Crystal record: Y2ScSi6 (P6/mmm)

This crystal was derived from Y2ScGa6 (P6/mmm) by replacing Ga by Si.

Our DFT code relaxed the cell in r2SCAN, with our DFT code's soft PAW datasets, plane waves to 500 eV, Gaussian smearing of 0.1 eV. A copy was also relaxed with the hybrid HSE06 (our DFT code), PBEsol (our DFT code) and the machine-learned potential PET-OMAD-S.

Computing times, on virtual CPUs of a shared AMD EPYC server
Method | k-points | One run
r2SCAN (our DFT code) | 5×5×8 | 20 s on 1 CPU
r2SCAN (VASP) | 5×5×8 | not given
PBEsol (our DFT code) | 5×5×8 | 15 s on 1 CPU
LAK (VASP) | 5×5×8 | not given
TM (VASP) | 5×5×8 | not given
HSE06 (our DFT code) | 5×5×8 | 34 s on 4 CPUs
PET-OMAD-S | n/a | under 1 s on 1 CPU
One run is the wall time to compute the 9-atom cell from scratch, at fixed geometry with those k-points, plus any analysis of its bands, orbitals and charges, which differs between methods.

HSE06 tends to make a metal's bands too wide and its moments too large, so a GGA is often nearer to measurement. The density of states is a broadened average over interpolated bands, and can be 20% or more from the value at the Fermi level itself.

{"space_group": "P6/mmm (No. 191)", "abc_angstrom": [7.016, 7.016, 3.891], "angles": [90, 90, 120], "sites": [["Sc", "1a", 0, 0, 0], ["Si", "6k", 0, 0.3306, 0.5], ["Y", "2c", 0.3333, 0.6667, 0]]}

Method | Formation energy (eV/atom) | Volume per atom (Å³) | Density of states at E_F (states/eV per atom) | Highest phonon at Γ (cm⁻¹)
r2SCAN | −0.490 | 18.43 | 0.55 | n/a
HSE06 | −0.472 | 18.31 | 0.49 | 465
PBEsol | −0.553 | 17.96 | 0.59 | 469
PET-OMAD-S | −0.556 | 17.92 | n/a | 478

It has no band gap in r2SCAN. It has none in HSE06 either.

At 0 K, PBEsol finds an imaginary vibration in a supercell of 108 atoms, which may only come from too few k-points.